Relaxed structures: Sn3Sb2Te6

Biaxial strain was applied to Sn3Sb2Te6 in the (010) plane. Positive strain is tensile. Indices refer to the conventional cell of the ordered crystal (C2/m). The atoms and the rest of the lattice relaxed, so that the only stress is the imposed one.

Sn3Sb2Te6 (C2/m), +0.5% biaxial strain in the (010) plane, relaxed in PBEsol (Quantum ESPRESSO):
{"group": "C2/m", "cell": {"a": 13.785, "b": 6.167, "c": 8.671, "beta": 107.61}, "sites": [["Sb", "4i", 0.1629, 0.5, 0.8357], ["Sn", "2c", 0, 0, 0.5], ["Sn", "4i", 0.1739, 0.5, 0.3277], ["Te", "2b", 0, 0.5, 0], ["Te", "2d", 0, 0.5, 0.5], ["Te", "4i", 0.1608, 0, 0.8398], ["Te", "4i", 0.1696, 0, 0.3322]]}

Sn3Sb2Te6 (C2/m), +1% biaxial strain in the (010) plane, relaxed in PBEsol (Quantum ESPRESSO):
{"group": "C2/m", "cell": {"a": 13.853, "b": 6.162, "c": 8.714, "beta": 107.61}, "sites": [["Sb", "4i", 0.1627, 0.5, 0.8355], ["Sn", "2c", 0, 0, 0.5], ["Sn", "4i", 0.1733, 0.5, 0.3271], ["Te", "2b", 0, 0.5, 0], ["Te", "2d", 0, 0.5, 0.5], ["Te", "4i", 0.1618, 0, 0.839], ["Te", "4i", 0.1707, 0, 0.3341]]}

Sn3Sb2Te6 (C2/m), +1.5% biaxial strain in the (010) plane, relaxed in PBEsol (Quantum ESPRESSO):
{"group": "C2/m", "cell": {"a": 13.922, "b": 6.157, "c": 8.757, "beta": 107.61}, "sites": [["Sb", "4i", 0.1624, 0.5, 0.8354], ["Sn", "2c", 0, 0, 0.5], ["Sn", "4i", 0.1727, 0.5, 0.3265], ["Te", "2b", 0, 0.5, 0], ["Te", "2d", 0, 0.5, 0.5], ["Te", "4i", 0.1629, 0, 0.8382], ["Te", "4i", 0.1719, 0, 0.3359]]}

Sn3Sb2Te6 (C2/m), +1.5% biaxial strain in the (010) plane, other dimensions held, relaxed in PBEsol (Quantum ESPRESSO):
{"group": "C2/m", "cell": {"a": 13.922, "b": 6.172, "c": 8.757, "beta": 107.61}, "sites": [["Sb", "4i", 0.1625, 0.5, 0.8354], ["Sn", "2c", 0, 0, 0.5], ["Sn", "4i", 0.1727, 0.5, 0.3266], ["Te", "2b", 0, 0.5, 0], ["Te", "2d", 0, 0.5, 0.5], ["Te", "4i", 0.1629, 0, 0.8383], ["Te", "4i", 0.1719, 0, 0.3359]]}
